Relaxed structures: Ti2GaAl

The amount of Cd in Ti2GaAl was varied, by putting it in place of one Al atom in cells of 32 and 16 atoms. In each cell the atoms and the lattice relaxed.

Cd substituting for Al in Ti2GaAl (Pmmm), 12.5% Cd, relaxed in PBE (GPAW):
{"group": "Immm", "cell": {"a": 8.08, "b": 11.296, "c": 11.328}, "sites": [["Al", "2b", 0, 0.5, 0.5], ["Al", "2c", 0, 0, 0.5], ["Al", "2d", 0, 0.5, 0], ["Al", "4i", 0, 0, 0.2498], ["Al", "4j", 0, 0.5, 0.2478], ["Cd", "2a", 0, 0, 0], ["Ga", "4g", 0, 0.2514, 0], ["Ga", "4h", 0, 0.2481, 0.5], ["Ga", "8l", 0, 0.2481, 0.2475], ["Ti", "16o", 0.2415, 0.3728, 0.3733], ["Ti", "16o", 0.2491, 0.1249, 0.3753]]}

Cd substituting for Al in Ti2GaAl (Pmmm), 25% Cd, relaxed in PBE (GPAW):
{"group": "Fmmm", "cell": {"a": 8.118, "b": 11.328, "c": 11.343}, "sites": [["Al", "4b", 0, 0, 0.5], ["Al", "8i", 0, 0, 0.2468], ["Cd", "4a", 0, 0, 0], ["Ga", "8c", 0, 0.25, 0.25], ["Ga", "8h", 0, 0.2476, 0], ["Ti", "32p", 0.2404, 0.1268, 0.3735]]}
